VNb2CN2 (P3m1)

This crystal was modelled from VW2CN2 (P3m1; itself made from WN by substitution) by replacing W by Nb.

VASP relaxed the cell in PBEsol, with PBE PAW potentials (C, N, V_sv, Nb_sv), a 520 eV cutoff, Gaussian smearing of 0.1 eV. A copy was also relaxed with the machine-learned potential PET-MAD-S 1.6.

Computing times, on virtual CPUs of a shared server
Method | k-points | One run
PBEsol (VASP) | 15×15×4 | 3.2 min on 1 CPU
SCAN (VASP) | 15×15×4 | 3.8 min on 2 CPUs
PET-MAD-S 1.6 | n/a | under 1 s on 1 CPU
One run is the wall time to compute the 6-atom cell from scratch, at fixed geometry with those k-points, plus any analysis of its bands, orbitals and charges, which differs between methods.

The formation energy's elemental references include diamond-cubic C. The plasma energy is the unscreened one, from the bands' slopes on the Fermi surface, which was sampled on a fine grid of its own, and not on the k-mesh. It is not the plasmon's energy, which is shifted by transitions between bands. Among metals that have been measured, Drude fits to optical data mostly come within 10% of such values for simple and noble metals. They are up to about 40% lower for transition metals and their compounds, and lower still for strongly correlated ones. The mean over directions is a root mean square, and can be far from the value in any one direction: here the values in the basal plane and along c differ by a factor of up to 2.0. The product ρλ of resistivity and mean free path follows from the Fermi surface alone, which was sampled on a fine grid of its own, and not on the k-mesh. It assumes one mean free path λ for all electrons, and gives neither ρ nor λ by itself. The smaller it is, the less resistivity a thin film's or wire's surfaces add. As a guide to real films it is rough: among metals that have been measured, fits to resistivity against thickness match it for some, and are larger for most, at times tenfold. The mean over directions is a harmonic one, and can be far from the value in any one direction: here the values in the basal plane and along c differ by a factor of up to 3.0.

The crystal is trigonal (P3m1). Its primitive cell in fractional coordinates:
a, b, c = 2.905, 2.905, 8.318 Å; α, β, γ = 90°, 90°, 120°
C 0 0 0.3467
N 0 0 0.9966
N 0 0 0.6585
V 0.3333 0.6667 0.4987
Nb 0.3333 0.6667 0.1728
Nb 0.3333 0.6667 0.8267

Method | Formation energy (eV/atom) | Volume per atom (Å³) | Drude plasma energy (mean over directions), in eV | Resistivity times mean free path, ρλ (mean over directions), in 10⁻¹⁶ Ω m²
PBEsol | −0.970 | 10.13 | 3.51 | 13.5
PET-MAD-S 1.6 | −1.027 | 10.36 | n/a | n/a

It has no band gap in PBEsol, and the states at the Fermi level are mainly V d and Nb d.

At 0 K, PET-MAD-S 1.6 finds no imaginary vibration in a supercell of 24 atoms.